Relaxed structures: Sn3TeSe8

In a sheet of Sn3TeSe8, one Se atom in 24 (next to 3 Sn) was replaced by P, I or Bi. All runs used one cell of 36 atoms, in which the atoms and the in-plane lattice relaxed.

A sheet of Sn3TeSe8, relaxed in r2SCAN (our DFT code):
36
Lattice="0 13.391 0 -11.5969 -6.6955 0 0 0 16.304" pbc="T T F"
Se -7.67 -2.197 6.547
Se -3.927 -2.197 6.547
Se -5.798 1.045 6.547
Se -11.536 4.499 6.547
Se -7.792 4.499 6.547
Se -3.805 4.499 6.547
Se -0.061 4.499 6.547
Se -9.664 7.741 6.547
Se -1.933 7.741 6.547
Se -9.664 1.116 6.591
Se -1.933 1.116 6.591
Se -5.798 7.811 6.591
Te -9.664 -3.348 8.152
Sn -5.798 -3.348 8.152
Sn -7.731 0 8.152
Sn -3.866 0 8.152
Sn 0 0 8.152
Sn -9.664 3.348 8.152
Te -5.798 3.348 8.152
Sn -1.933 3.348 8.152
Sn -7.731 6.695 8.152
Sn -3.866 6.695 8.152
Sn 0 6.695 8.152
Te -1.933 10.043 8.152
Se -5.798 -1.116 9.713
Se -9.664 5.58 9.713
Se -1.933 5.58 9.713
Se -9.664 -1.045 9.757
Se -1.933 -1.045 9.757
Se -11.536 2.197 9.757
Se -7.792 2.197 9.757
Se -3.805 2.197 9.757
Se -0.061 2.197 9.757
Se -5.798 5.65 9.757
Se -7.67 8.892 9.757
Se -3.927 8.892 9.757

A sheet of Sn3TeSe8, relaxed in PBEsol (our DFT code):
36
Lattice="0 13.2587 0 -11.4824 -6.6294 0 0 0 16.304" pbc="T T F"
Se -7.598 -2.177 6.535
Se -3.884 -2.177 6.535
Se -5.741 1.039 6.535
Se -11.426 4.452 6.535
Se -7.712 4.452 6.535
Se -3.771 4.452 6.535
Se -0.057 4.452 6.535
Se -9.569 7.669 6.535
Se -1.914 7.669 6.535
Se -9.569 1.105 6.579
Se -1.914 1.105 6.579
Se -5.741 7.734 6.579
Te -9.569 -3.315 8.152
Sn -5.741 -3.315 8.152
Sn -7.655 0 8.152
Sn -3.827 0 8.152
Sn 0 0 8.152
Sn -9.569 3.315 8.152
Te -5.741 3.315 8.152
Sn -1.914 3.315 8.152
Sn -7.655 6.629 8.152
Sn -3.827 6.629 8.152
Sn 0 6.629 8.152
Te -1.914 9.944 8.152
Se -5.741 -1.105 9.725
Se -9.569 5.524 9.725
Se -1.914 5.524 9.725
Se -9.569 -1.039 9.769
Se -1.914 -1.039 9.769
Se -11.426 2.177 9.769
Se -7.712 2.177 9.769
Se -3.771 2.177 9.769
Se -0.057 2.177 9.769
Se -5.741 5.59 9.769
Se -7.598 8.806 9.769
Se -3.884 8.806 9.769

A sheet of Sn3TeSe8, relaxed in vdW-DF2 (VASP):
36
Lattice="0 13.9895 0 -12.1152 -6.9947 0 0 0 16.304" pbc="T T F"
Se -8.017 -2.297 6.483
Se -4.098 -2.297 6.483
Se -6.058 1.097 6.483
Se -10.096 1.166 6.526
Se -2.019 1.166 6.526
Se -12.055 4.698 6.483
Se -8.137 4.698 6.483
Se -3.978 4.698 6.483
Se -0.06 4.698 6.483
Se -10.096 8.091 6.483
Se -2.019 8.091 6.483
Se -6.058 8.161 6.526
Te -10.096 -3.497 8.152
Sn -6.058 -3.497 8.152
Sn -8.077 0 8.152
Sn -4.038 0 8.152
Sn 0 0 8.152
Sn -10.096 3.497 8.152
Te -6.058 3.497 8.152
Sn -2.019 3.497 8.152
Sn -8.077 6.995 8.152
Sn -4.038 6.995 8.152
Sn 0 6.995 8.152
Te -2.019 10.492 8.152
Se -6.058 -1.166 9.778
Se -10.096 -1.097 9.821
Se -2.019 -1.097 9.821
Se -12.055 2.297 9.821
Se -8.137 2.297 9.821
Se -3.978 2.297 9.821
Se -0.06 2.297 9.821
Se -10.096 5.829 9.778
Se -2.019 5.829 9.778
Se -6.058 5.898 9.821
Se -8.017 9.292 9.821
Se -4.098 9.292 9.821

A sheet of Sn3TeSe8, relaxed in r2SCAN+SOC (our DFT code):
36
Lattice="0 13.3933 0 -11.5989 -6.6967 0 0 0 16.304" pbc="T T F"
Se -7.67 -2.196 6.547
Se -3.929 -2.196 6.547
Se -5.799 1.044 6.547
Se -11.536 4.501 6.547
Se -7.795 4.501 6.547
Se -3.804 4.501 6.547
Se -0.063 4.501 6.547
Se -9.666 7.741 6.547
Se -1.933 7.741 6.547
Se -9.666 1.116 6.591
Se -1.933 1.116 6.591
Se -5.799 7.813 6.591
Te -9.666 -3.348 8.152
Sn -5.799 -3.348 8.152
Sn -7.733 0 8.152
Sn -3.866 0 8.152
Sn 0 0 8.152
Sn -9.666 3.348 8.152
Te -5.799 3.348 8.152
Sn -1.933 3.348 8.152
Sn -7.733 6.697 8.152
Sn -3.866 6.697 8.152
Sn 0 6.697 8.152
Te -1.933 10.045 8.152
Se -5.799 -1.116 9.713
Se -9.666 5.581 9.713
Se -1.933 5.581 9.713
Se -9.666 -1.044 9.757
Se -1.933 -1.044 9.757
Se -11.536 2.196 9.757
Se -7.795 2.196 9.757
Se -3.804 2.196 9.757
Se -0.063 2.196 9.757
Se -5.799 5.653 9.757
Se -7.67 8.893 9.757
Se -3.929 8.893 9.757

A sheet of Sn3TeSe8, relaxed in HSE06 (our DFT code):
36
Lattice="0 13.3345 0 -11.548 -6.6672 0 0 0 16.304" pbc="T T F"
Se -7.642 -2.19 6.559
Se -3.906 -2.19 6.559
Se -5.774 1.046 6.559
Se -9.623 1.111 6.602
Se -1.925 1.111 6.602
Se -11.491 4.477 6.559
Se -7.755 4.477 6.559
Se -3.793 4.477 6.559
Se -0.057 4.477 6.559
Se -9.623 7.713 6.559
Se -1.925 7.713 6.559
Se -5.774 7.778 6.602
Te -9.623 -3.334 8.152
Sn -5.774 -3.334 8.152
Sn -7.699 0 8.152
Sn -3.849 0 8.152
Sn 0 0 8.152
Sn -9.623 3.334 8.152
Te -5.774 3.334 8.152
Sn -1.925 3.334 8.152
Sn -7.699 6.667 8.152
Sn -3.849 6.667 8.152
Sn 0 6.667 8.152
Te -1.925 10.001 8.152
Se -5.774 -1.111 9.702
Se -9.623 -1.046 9.745
Se -1.925 -1.046 9.745
Se -11.491 2.19 9.745
Se -7.755 2.19 9.745
Se -3.793 2.19 9.745
Se -0.057 2.19 9.745
Se -9.623 5.556 9.702
Se -5.774 5.621 9.745
Se -1.925 5.556 9.702
Se -7.642 8.857 9.745
Se -3.906 8.857 9.745

A sheet of Sn3TeSe8, relaxed in LDA (CP2K):
36
Lattice="0 13.1725 0 -11.4077 -6.5862 0 0 0 16.304" pbc="T T F"
Se -7.538 -2.157 6.544
Se -3.87 -2.157 6.544
Se -5.704 1.02 6.544
Se -11.341 4.43 6.544
Se -7.672 4.43 6.544
Se -3.735 4.43 6.544
Se -0.067 4.43 6.544
Se -9.506 7.606 6.544
Se -1.901 7.606 6.544
Se -9.506 1.098 6.591
Se -1.901 1.098 6.591
Se -5.704 7.684 6.591
Te -9.506 -3.293 8.152
Sn -5.704 -3.293 8.152
Sn -7.605 0 8.152
Sn -3.803 0 8.152
Sn 0 0 8.152
Sn -9.506 3.293 8.152
Te -5.704 3.293 8.152
Sn -1.901 3.293 8.152
Sn -7.605 6.586 8.152
Sn -3.803 6.586 8.152
Sn 0 6.586 8.152
Te -1.901 9.879 8.152
Se -5.704 -1.098 9.713
Se -9.506 5.489 9.713
Se -1.901 5.489 9.713
Se -9.506 -1.02 9.76
Se -1.901 -1.02 9.76
Se -11.341 2.157 9.76
Se -7.672 2.157 9.76
Se -3.735 2.157 9.76
Se -0.067 2.157 9.76
Se -5.704 5.566 9.76
Se -7.538 8.743 9.76
Se -3.87 8.743 9.76

P substituting for Se (next to 3 Sn) in a sheet of Sn3TeSe8, 1 in 24, relaxed in r2SCAN (our DFT code):
36
Lattice="0 13.3453 0 -11.5574 -6.6726 0 0 0 16.304" pbc="T T F"
Se -7.682 -2.206 6.545
Se -3.876 -2.206 6.545
Se -5.779 1.029 6.536
Se -11.486 4.49 6.536
Se -7.733 4.459 6.545
Se -3.825 4.459 6.545
Se -0.072 4.49 6.536
Se -9.635 7.755 6.545
Se -1.922 7.755 6.545
Se -9.631 1.112 6.579
Se -1.926 1.112 6.579
P -5.779 7.785 6.698
Sn -11.544 -6.665 8.131
Sn -7.705 -0.015 8.131
Sn -3.853 -0.015 8.131
Sn -9.618 3.344 8.131
Sn -1.939 3.344 8.131
Sn -7.628 6.717 8.147
Sn -3.929 6.717 8.147
Sn -0.013 6.68 8.131
Sn -5.779 9.921 8.147
Te -9.62 -3.343 8.167
Te -5.779 3.349 8.167
Te -1.937 10.003 8.167
Se -5.779 -1.163 9.673
Se -9.587 5.586 9.673
Se -1.97 5.586 9.673
Se -7.727 -4.436 9.828
Se -9.647 -1.035 9.751
Se -1.911 -1.035 9.751
Se -11.482 2.199 9.751
Se -7.764 2.172 9.751
Se -3.793 2.172 9.751
Se -0.075 2.199 9.751
Se -5.779 5.536 9.828
Se -3.831 8.909 9.828

P substituting for Se (next to 3 Sn) in a sheet of Sn3TeSe8, 1 in 24, relaxed in PBEsol (our DFT code):
36
Lattice="0 13.2145 0 -11.4441 -6.6072 0 0 0 16.304" pbc="T T F"
Se -7.604 -2.189 6.533
Se -3.84 -2.189 6.533
Se -5.722 1.026 6.523
Se -11.379 4.442 6.523
Se -7.653 4.42 6.533
Se -3.791 4.42 6.533
Se -0.065 4.442 6.523
Se -9.536 7.68 6.533
Se -1.908 7.68 6.533
Se -9.537 1.101 6.564
Se -1.907 1.101 6.564
P -5.722 7.708 6.692
Sn -11.43 -6.598 8.128
Sn -7.631 -0.017 8.128
Sn -3.814 -0.017 8.128
Sn -9.522 3.311 8.128
Sn -1.923 3.311 8.128
Sn -0.014 6.617 8.128
Te -9.531 -3.307 8.164
Te -5.722 3.31 8.164
Sn -7.553 6.651 8.159
Sn -3.891 6.651 8.159
Sn -5.722 9.822 8.159
Te -1.913 9.907 8.164
Se -5.722 -1.151 9.685
Se -9.493 5.531 9.685
Se -1.951 5.531 9.685
Se -7.657 -4.389 9.844
Se -9.554 -1.026 9.76
Se -1.89 -1.026 9.76
Se -11.371 2.18 9.76
Se -7.686 2.15 9.76
Se -3.758 2.15 9.76
Se -0.074 2.18 9.76
Se -5.722 5.474 9.844
Se -3.787 8.826 9.844

P substituting for Se (next to 3 Sn) in a sheet of Sn3TeSe8, 1 in 24, relaxed in vdW-DF2 (VASP):
36
Lattice="0 13.9451 0 -12.0768 -6.9726 0 0 0 16.304" pbc="T T F"
Se -8.026 -2.314 6.479
Se -4.051 -2.314 6.479
Se -6.038 1.075 6.461
Se -10.064 1.162 6.497
Se -2.013 1.162 6.497
Se -12.001 4.692 6.461
Se -8.073 4.665 6.479
Se -4.004 4.665 6.479
Se -0.076 4.692 6.461
Se -10.06 8.108 6.479
Se -2.016 8.108 6.479
P -6.038 8.135 6.696
Sn -12.064 -6.964 8.114
Sn -8.052 -0.015 8.114
Sn -4.025 -0.015 8.114
Sn -10.05 3.493 8.114
Sn -2.026 3.493 8.114
Sn -0.013 6.981 8.114
Te -10.052 -3.493 8.17
Te -6.038 3.5 8.17
Sn -7.98 7.014 8.177
Sn -4.097 7.014 8.177
Sn -6.038 10.376 8.177
Te -2.025 10.452 8.17
Se -6.038 -1.206 9.739
Se -10.026 5.832 9.739
Se -2.051 5.832 9.739
Se -10.082 -1.076 9.807
Se -1.995 -1.076 9.807
Se -11.994 2.297 9.807
Se -8.117 2.266 9.807
Se -3.96 2.266 9.807
Se -0.083 2.297 9.807
Se -8.087 -4.628 9.911
Se -6.038 5.769 9.911
Se -3.99 9.317 9.911

P substituting for Se (next to 3 Sn) in a sheet of Sn3TeSe8, 1 in 24, relaxed in r2SCAN+SOC (our DFT code):
36
Lattice="0 13.3473 0 -11.5591 -6.6736 0 0 0 16.304" pbc="T T F"
Se -7.681 -2.205 6.544
Se -3.878 -2.205 6.544
Se -5.78 1.027 6.536
Se -11.486 4.492 6.536
Se -7.736 4.461 6.544
Se -3.824 4.461 6.544
Se -0.074 4.492 6.536
Se -9.637 7.754 6.544
Se -1.922 7.754 6.544
Se -9.633 1.112 6.579
Se -1.927 1.112 6.579
P -5.78 7.786 6.698
Sn -11.546 -6.666 8.131
Sn -7.706 -0.015 8.131
Sn -3.853 -0.015 8.131
Sn -9.62 3.345 8.131
Sn -1.939 3.345 8.131
Sn -7.63 6.718 8.146
Sn -3.929 6.718 8.146
Sn -0.013 6.681 8.131
Sn -5.78 9.922 8.146
Te -9.621 -3.343 8.167
Te -5.78 3.35 8.167
Te -1.938 10.004 8.167
Se -5.78 -1.163 9.674
Se -9.589 5.587 9.674
Se -1.97 5.587 9.674
Se -7.725 -4.438 9.828
Se -9.648 -1.033 9.752
Se -1.911 -1.033 9.752
Se -11.483 2.198 9.752
Se -7.767 2.172 9.752
Se -3.792 2.172 9.752
Se -0.076 2.198 9.752
Se -5.78 5.54 9.828
Se -3.834 8.909 9.828

P substituting for Se (next to 3 Sn) in a sheet of Sn3TeSe8, 1 in 24, relaxed in HSE06 (our DFT code):
36
Lattice="0 13.2886 0 -11.5083 -6.6443 0 0 0 16.304" pbc="T T F"
Se -5.754 1.022 6.546
Se -11.435 4.472 6.546
Se -0.074 4.472 6.546
Se -7.656 -2.201 6.557
Se -3.852 -2.201 6.557
Se -9.59 1.107 6.586
Se -1.918 1.107 6.586
Se -7.692 4.437 6.557
Se -3.816 4.437 6.557
Se -9.594 7.731 6.557
Se -1.915 7.731 6.557
P -5.754 7.752 6.717
Sn -11.496 -6.637 8.129
Sn -7.673 -0.014 8.129
Sn -3.835 -0.014 8.129
Sn -9.578 3.329 8.129
Sn -1.931 3.329 8.129
Sn -0.012 6.652 8.129
Te -9.579 -3.329 8.168
Te -5.754 3.335 8.168
Sn -7.598 6.687 8.152
Sn -3.91 6.687 8.152
Sn -5.754 9.881 8.152
Te -1.929 9.96 8.168
Se -5.754 -1.161 9.661
Se -9.606 -1.031 9.739
Se -1.902 -1.031 9.739
Se -11.434 2.19 9.739
Se -7.73 2.163 9.739
Se -3.778 2.163 9.739
Se -0.074 2.19 9.739
Se -9.544 5.564 9.661
Se -1.965 5.564 9.661
Se -7.706 -4.41 9.818
Se -5.754 5.498 9.818
Se -3.802 8.879 9.818

P substituting for Se (next to 3 Sn) in a sheet of Sn3TeSe8, 1 in 24, relaxed in LDA (CP2K):
36
Lattice="0 13.132 0 -11.3726 -6.566 0 0 0 16.304" pbc="T T F"
Se -7.542 -2.165 6.541
Se -3.831 -2.165 6.541
Se -5.686 1.009 6.534
Se -11.299 4.42 6.534
Se -7.622 4.4 6.541
Se -3.751 4.4 6.541
Se -0.074 4.42 6.534
Se -9.477 7.614 6.541
Se -1.895 7.614 6.541
Se -9.477 1.094 6.578
Se -1.895 1.094 6.578
P -5.686 7.66 6.704
Sn -11.359 -6.558 8.131
Sn -7.582 -0.016 8.131
Sn -3.79 -0.016 8.131
Sn -9.463 3.291 8.131
Sn -1.91 3.291 8.131
Sn -0.014 6.574 8.131
Te -9.471 -3.287 8.163
Te -5.686 3.29 8.163
Sn -7.507 6.609 8.152
Sn -3.865 6.609 8.152
Sn -5.686 9.763 8.152
Te -1.902 9.845 8.163
Se -5.686 -1.142 9.676
Se -9.436 5.496 9.676
Se -1.937 5.496 9.676
Se -7.588 -4.374 9.831
Se -9.493 -1.008 9.752
Se -1.879 -1.008 9.752
Se -7.648 2.131 9.752
Se -3.724 2.131 9.752
Se -11.29 2.16 9.752
Se -0.083 2.16 9.752
Se -5.686 5.465 9.831
Se -3.785 8.758 9.831

I substituting for Se (next to 3 Sn) in a sheet of Sn3TeSe8, 1 in 24, relaxed in r2SCAN (our DFT code):
36
Lattice="0 13.4605 0 -11.6571 -6.7303 0 0 0 16.304" pbc="T T F"
I -5.829 7.852 6.161
Se -7.721 -2.17 6.557
Se -3.937 -2.17 6.557
Se -9.714 1.122 6.601
Se -5.829 1.078 6.564
Se -1.943 1.122 6.601
Se -11.62 4.509 6.564
Se -7.86 4.494 6.557
Se -3.797 4.494 6.557
Se -0.038 4.509 6.564
Se -9.753 7.771 6.557
Se -1.905 7.771 6.557
Te -9.717 -3.363 8.146
Te -5.829 3.362 8.146
Te -1.94 10.097 8.146
Sn -5.829 -3.216 8.197
Sn -11.626 -0.009 8.174
Sn -7.779 0.031 8.174
Sn -3.878 0.031 8.174
Sn -0.031 -0.009 8.174
Sn -9.737 3.343 8.174
Sn -1.92 3.343 8.174
Sn -7.901 6.655 8.197
Sn -3.756 6.655 8.197
Se -5.829 5.724 9.689
Se -7.671 8.916 9.689
Se -3.986 8.916 9.689
Se -9.697 -1.078 9.772
Se -5.829 -1.066 9.768
Se -1.96 -1.078 9.772
Se -11.628 2.207 9.772
Se -7.818 2.237 9.772
Se -3.839 2.237 9.772
Se -0.029 2.207 9.772
Se -9.762 5.581 9.768
Se -1.895 5.581 9.768

I substituting for Se (next to 3 Sn) in a sheet of Sn3TeSe8, 1 in 24, relaxed in PBEsol (our DFT code):
36
Lattice="0 13.321 0 -11.5363 -6.6605 0 0 0 16.304" pbc="T T F"
I -5.768 7.771 6.178
Se -7.643 -2.153 6.545
Se -3.893 -2.153 6.545
Se -5.768 1.072 6.55
Se -7.773 4.448 6.545
Se -3.763 4.448 6.545
Se -11.503 4.459 6.55
Se -0.033 4.459 6.55
Se -9.648 7.696 6.545
Se -1.888 7.696 6.545
Se -9.614 1.11 6.587
Se -1.923 1.11 6.587
Te -9.613 -3.331 8.145
Te -5.768 3.331 8.145
Te -1.923 9.99 8.145
Sn -5.768 -3.183 8.195
Sn -11.505 -0.011 8.173
Sn -7.697 0.032 8.173
Sn -3.839 0.032 8.173
Sn -0.031 -0.011 8.173
Sn -9.639 3.309 8.173
Sn -1.898 3.309 8.173
Sn -7.818 6.587 8.195
Sn -3.718 6.587 8.195
Se -5.768 5.661 9.703
Se -7.595 8.825 9.703
Se -3.942 8.825 9.703
Se -9.593 -1.074 9.783
Se -5.768 -1.05 9.779
Se -1.943 -1.074 9.783
Se -11.515 2.184 9.783
Se -7.732 2.22 9.783
Se -3.804 2.22 9.783
Se -0.021 2.184 9.783
Se -9.665 5.521 9.779
Se -1.871 5.521 9.779

I substituting for Se (next to 3 Sn) in a sheet of Sn3TeSe8, 1 in 24, relaxed in vdW-DF2 (VASP):
36
Lattice="0 14.0645 0 -12.1802 -7.0322 0 0 0 16.304" pbc="T T F"
I -6.09 8.204 6.034
Se -8.067 -2.271 6.494
Se -4.113 -2.27 6.494
Se -6.09 1.135 6.499
Se -10.15 1.172 6.535
Se -2.03 1.172 6.535
Se -12.148 4.707 6.499
Se -8.21 4.697 6.494
Se -3.97 4.697 6.494
Se -0.032 4.707 6.499
Se -10.188 8.122 6.494
Se -1.993 8.122 6.494
Te -10.156 -3.513 8.143
Te -6.09 3.51 8.143
Te -2.024 10.552 8.143
Sn -6.09 -3.358 8.209
Sn -12.149 -0.007 8.174
Sn -8.13 0.031 8.174
Sn -4.05 0.031 8.174
Sn -0.031 -0.007 8.174
Sn -10.172 3.492 8.174
Sn -2.009 3.492 8.174
Sn -8.257 6.953 8.209
Sn -3.923 6.953 8.209
Se -10.135 -1.13 9.839
Se -6.09 -1.119 9.836
Se -2.045 -1.13 9.839
Se -12.152 2.31 9.839
Se -8.164 2.336 9.839
Se -4.016 2.336 9.839
Se -0.028 2.31 9.839
Se -10.196 5.834 9.836
Se -1.984 5.834 9.836
Se -6.09 5.977 9.757
Se -8.019 9.318 9.757
Se -4.161 9.318 9.757

I substituting for Se (next to 3 Sn) in a sheet of Sn3TeSe8, 1 in 24, relaxed in r2SCAN+SOC (our DFT code):
36
Lattice="0 13.4629 0 -11.6592 -6.7314 0 0 0 16.304" pbc="T T F"
I -5.83 7.853 6.159
Se -7.72 -2.169 6.557
Se -3.939 -2.169 6.557
Se -9.716 1.122 6.6
Se -5.83 1.076 6.564
Se -1.943 1.122 6.6
Se -11.62 4.51 6.564
Se -7.864 4.496 6.557
Se -3.796 4.496 6.557
Se -0.039 4.51 6.564
Se -9.754 7.771 6.557
Se -1.905 7.771 6.557
Te -9.719 -3.364 8.145
Te -5.83 3.363 8.145
Te -1.94 10.099 8.145
Sn -5.83 -3.216 8.198
Sn -11.628 -0.009 8.173
Sn -7.781 0.031 8.173
Sn -3.878 0.031 8.173
Sn -0.031 -0.009 8.173
Sn -9.739 3.343 8.173
Sn -1.92 3.343 8.173
Sn -7.903 6.656 8.198
Sn -3.757 6.656 8.198
Se -5.83 5.726 9.69
Se -7.672 8.917 9.69
Se -3.987 8.917 9.69
Se -9.699 -1.076 9.773
Se -5.83 -1.067 9.768
Se -1.961 -1.076 9.773
Se -11.628 2.206 9.773
Se -7.821 2.236 9.773
Se -3.838 2.236 9.773
Se -0.031 2.206 9.773
Se -9.764 5.582 9.768
Se -1.895 5.582 9.768

I substituting for Se (next to 3 Sn) in a sheet of Sn3TeSe8, 1 in 24, relaxed in HSE06 (our DFT code):
36
Lattice="0 13.4018 0 -11.6063 -6.7009 0 0 0 16.304" pbc="T T F"
I -5.803 7.818 6.177
Se -7.688 -2.166 6.57
Se -3.918 -2.166 6.57
Se -9.672 1.117 6.61
Se -5.803 1.082 6.576
Se -1.934 1.117 6.61
Se -11.576 4.485 6.576
Se -7.821 4.476 6.57
Se -3.785 4.476 6.57
Se -0.03 4.485 6.576
Se -9.706 7.741 6.57
Se -1.9 7.741 6.57
Te -9.676 -3.348 8.145
Te -5.803 3.345 8.145
Te -1.93 10.054 8.145
Sn -5.803 -3.201 8.2
Sn -11.577 -0.008 8.172
Sn -7.746 0.029 8.172
Sn -3.861 0.029 8.172
Sn -0.03 -0.008 8.172
Sn -9.693 3.329 8.172
Sn -1.913 3.329 8.172
Sn -7.867 6.626 8.2
Sn -3.74 6.626 8.2
Se -5.803 5.697 9.679
Se -7.64 8.878 9.679
Se -3.966 8.878 9.679
Se -9.656 -1.08 9.758
Se -5.803 -1.058 9.759
Se -1.951 -1.08 9.758
Se -11.583 2.201 9.758
Se -7.777 2.23 9.758
Se -3.829 2.23 9.758
Se -0.023 2.201 9.758
Se -9.723 5.555 9.759
Se -1.884 5.555 9.759

I substituting for Se (next to 3 Sn) in a sheet of Sn3TeSe8, 1 in 24, relaxed in LDA (CP2K):
36
Lattice="0 13.2357 0 -11.4625 -6.6179 0 0 0 16.304" pbc="T T F"
I -5.731 7.721 6.174
Se -7.582 -2.131 6.555
Se -3.881 -2.131 6.555
Se -9.552 1.103 6.598
Se -5.731 1.051 6.559
Se -1.91 1.103 6.598
Se -11.418 4.438 6.559
Se -7.736 4.426 6.555
Se -3.726 4.426 6.555
Se -0.045 4.438 6.559
Se -9.587 7.632 6.555
Se -1.876 7.632 6.555
Te -9.55 -3.31 8.146
Te -5.731 3.311 8.146
Te -1.912 9.926 8.146
Sn -5.731 -3.161 8.2
Sn -11.431 -0.01 8.171
Sn -7.649 0.032 8.171
Sn -3.814 0.032 8.171
Sn -0.031 -0.01 8.171
Sn -9.576 3.287 8.171
Sn -1.886 3.287 8.171
Sn -7.77 6.544 8.2
Sn -3.693 6.544 8.2
Se -5.731 5.636 9.698
Se -7.537 8.763 9.698
Se -3.926 8.763 9.698
Se -9.532 -1.05 9.774
Se -1.931 -1.05 9.774
Se -5.731 -1.043 9.765
Se -11.427 2.162 9.774
Se -7.697 2.197 9.774
Se -3.765 2.197 9.774
Se -0.035 2.162 9.774
Se -9.604 5.485 9.765
Se -1.859 5.485 9.765

Bi substituting for Se (next to 3 Sn) in a sheet of Sn3TeSe8, 1 in 24, relaxed in r2SCAN (our DFT code):
36
Lattice="0 13.4287 0 -11.6296 -6.7144 0 0 0 16.304" pbc="T T F"
Bi -5.815 7.833 6.263
Se -9.77 -5.628 6.554
Se -7.764 -2.154 6.554
Se -3.865 -2.154 6.554
Se -5.815 1.027 6.559
Se -9.691 1.119 6.595
Se -1.938 1.119 6.595
Se -7.821 4.424 6.554
Se -3.809 4.424 6.554
Se -11.55 4.522 6.559
Se -0.08 4.522 6.559
Se -1.859 7.801 6.554
Te -9.675 -3.367 8.164
Sn -5.815 -3.358 8.174
Sn -11.61 -0.001 8.151
Sn -7.762 0.018 8.151
Sn -3.867 0.018 8.151
Sn -0.02 -0.001 8.151
Sn -9.702 3.34 8.151
Sn -1.927 3.34 8.151
Te -5.815 3.376 8.164
Sn -7.752 6.715 8.174
Sn -3.877 6.715 8.174
Te -1.954 10.062 8.164
Se -5.815 -1.146 9.691
Se -9.668 5.609 9.691
Se -1.962 5.609 9.691
Se -7.769 -4.467 9.811
Se -9.69 -1.045 9.765
Se -1.94 -1.045 9.765
Se -11.566 2.199 9.765
Se -7.818 2.202 9.765
Se -3.811 2.202 9.765
Se -0.063 2.199 9.765
Se -5.815 5.577 9.811
Se -3.86 8.962 9.811

Bi substituting for Se (next to 3 Sn) in a sheet of Sn3TeSe8, 1 in 24, relaxed in PBEsol (our DFT code):
36
Lattice="0 13.2839 0 -11.5042 -6.642 0 0 0 16.304" pbc="T T F"
Bi -5.752 7.749 6.268
Se -7.657 -2.149 6.54
Se -3.848 -2.149 6.54
Se -5.752 1.026 6.538
Se -7.732 4.406 6.54
Se -3.772 4.406 6.54
Se -11.434 4.468 6.538
Se -0.07 4.468 6.538
Se -9.637 7.705 6.54
Se -1.867 7.705 6.54
Se -9.587 1.107 6.569
Se -1.917 1.107 6.569
Sn -11.486 0 8.144
Sn -7.678 0.016 8.144
Sn -3.826 0.016 8.144
Sn -0.018 0 8.144
Sn -9.596 3.306 8.144
Sn -1.908 3.306 8.144
Te -9.574 -3.328 8.15
Te -5.752 3.335 8.15
Sn -7.663 6.646 8.213
Sn -3.841 6.646 8.213
Sn -5.752 9.956 8.213
Te -1.93 9.956 8.15
Se -5.752 -1.118 9.711
Se -9.578 5.54 9.711
Se -1.927 5.54 9.711
Se -7.692 -4.415 9.843
Se -9.583 -1.039 9.767
Se -1.921 -1.039 9.767
Se -11.447 2.176 9.767
Se -7.731 2.183 9.767
Se -3.774 2.183 9.767
Se -0.057 2.176 9.767
Se -5.752 5.508 9.843
Se -3.812 8.869 9.843

Bi substituting for Se (next to 3 Sn) in a sheet of Sn3TeSe8, 1 in 24, relaxed in vdW-DF2 (VASP):
36
Lattice="0 14.0286 0 -12.1492 -7.0143 0 0 0 16.304" pbc="T T F"
Bi -6.075 8.183 6.226
Se -8.095 -2.275 6.483
Se -4.054 -2.275 6.483
Se -6.075 1.073 6.479
Se -10.124 1.169 6.499
Se -2.025 1.169 6.499
Se -8.156 4.649 6.483
Se -3.993 4.649 6.483
Se -12.066 4.724 6.479
Se -0.084 4.724 6.479
Se -10.176 8.148 6.483
Se -1.973 8.148 6.483
Te -10.113 -3.513 8.148
Sn -12.129 0.005 8.13
Sn -8.114 0.015 8.13
Sn -4.035 0.015 8.13
Sn -0.021 0.005 8.13
Sn -10.13 3.487 8.13
Te -6.075 3.52 8.148
Sn -2.019 3.487 8.13
Te -2.036 10.515 8.148
Sn -6.075 -3.497 8.255
Sn -8.108 7.009 8.255
Sn -4.041 7.009 8.255
Se -6.075 -1.18 9.77
Se -10.128 -1.086 9.813
Se -2.021 -1.086 9.813
Se -12.075 2.3 9.813
Se -8.17 2.293 9.813
Se -3.979 2.293 9.813
Se -0.074 2.3 9.813
Se -10.115 5.851 9.77
Se -2.034 5.851 9.77
Se -8.13 -4.658 9.913
Se -6.075 5.81 9.913
Se -4.019 9.37 9.913

Bi substituting for Se (next to 3 Sn) in a sheet of Sn3TeSe8, 1 in 24, relaxed in r2SCAN+SOC (our DFT code):
36
Lattice="0 13.4383 0 -11.6379 -6.7191 0 0 0 16.304" pbc="T T F"
Bi -5.819 7.839 6.255
Se -7.747 -2.156 6.552
Se -3.891 -2.156 6.552
Se -5.819 1.037 6.554
Se -9.698 1.12 6.585
Se -1.94 1.12 6.585
Se -7.837 4.447 6.552
Se -3.801 4.447 6.552
Se -11.566 4.521 6.554
Se -0.071 4.521 6.554
Se -9.765 7.787 6.552
Se -1.873 7.787 6.552
Sn -11.612 -0.006 8.148
Sn -7.766 0.025 8.148
Sn -3.872 0.025 8.148
Sn -0.026 -0.006 8.148
Sn -9.716 3.34 8.148
Sn -1.921 3.34 8.148
Te -9.679 -3.371 8.159
Sn -5.819 -3.329 8.199
Te -5.819 3.382 8.159
Sn -7.785 6.704 8.199
Sn -3.853 6.704 8.199
Te -1.959 10.067 8.159
Se -5.819 -1.121 9.706
Se -9.697 5.6 9.706
Se -1.941 5.6 9.706
Se -7.758 -4.48 9.813
Se -9.688 -1.044 9.759
Se -1.95 -1.044 9.759
Se -11.577 2.193 9.759
Se -7.83 2.211 9.759
Se -3.808 2.211 9.759
Se -0.061 2.193 9.759
Se -5.819 5.6 9.813
Se -3.88 8.958 9.813
